Relaxed structures: ZrSi5N8

In ZrSi5N8, every Zr atom was replaced by Ge or Hf. Each began in the structure of ZrSi5N8, and the atoms and the lattice relaxed within its symmetry.

ZrSi5N8 (I-4), relaxed in PBEsol (VASP):
{"group": "I-4", "cell": {"a": 6.688, "c": 6.592}, "sites": [["N", "8g", 0.0368, 0.7755, 0.1472], ["N", "8g", 0.0414, 0.7444, 0.5807], ["Si", "2a", 0, 0, 0], ["Si", "8g", 0.1123, 0.2474, 0.3716], ["Zr", "2d", 0, 0.5, 0.75]]}

ZrSi5N8 (I-4), relaxed in rev-vdW-DF2 (CP2K):
{"group": "I-4", "cell": {"a": 6.719, "c": 6.627}, "sites": [["N", "8g", 0.0369, 0.7754, 0.1473], ["N", "8g", 0.0412, 0.7445, 0.5809], ["Si", "2a", 0, 0, 0], ["Si", "8g", 0.1121, 0.2469, 0.3719], ["Zr", "2d", 0, 0.5, 0.75]]}

GeSi5N8 (I-4), relaxed in rev-vdW-DF2 (CP2K):
{"group": "I-4", "cell": {"a": 6.536, "c": 6.59}, "sites": [["Ge", "2d", 0, 0.5, 0.75], ["N", "8g", 0.0331, 0.7798, 0.1538], ["N", "8g", 0.0341, 0.7286, 0.5875], ["Si", "2a", 0, 0, 0], ["Si", "8g", 0.1204, 0.2494, 0.3731]]}

HfSi5N8 (I-4), relaxed in PBEsol (VASP):
{"group": "I-4", "cell": {"a": 6.673, "c": 6.585}, "sites": [["Hf", "2d", 0, 0.5, 0.75], ["N", "8g", 0.0365, 0.7758, 0.1477], ["N", "8g", 0.0405, 0.7429, 0.5817], ["Si", "2a", 0, 0, 0], ["Si", "8g", 0.113, 0.2474, 0.3718]]}

HfSi5N8 (I-4), relaxed in rev-vdW-DF2 (CP2K):
{"group": "I-4", "cell": {"a": 6.698, "c": 6.61}, "sites": [["Hf", "2d", 0, 0.5, 0.75], ["N", "8g", 0.0366, 0.7755, 0.1477], ["N", "8g", 0.0397, 0.7427, 0.5828], ["Si", "2a", 0, 0, 0], ["Si", "8g", 0.1129, 0.2468, 0.3721]]}
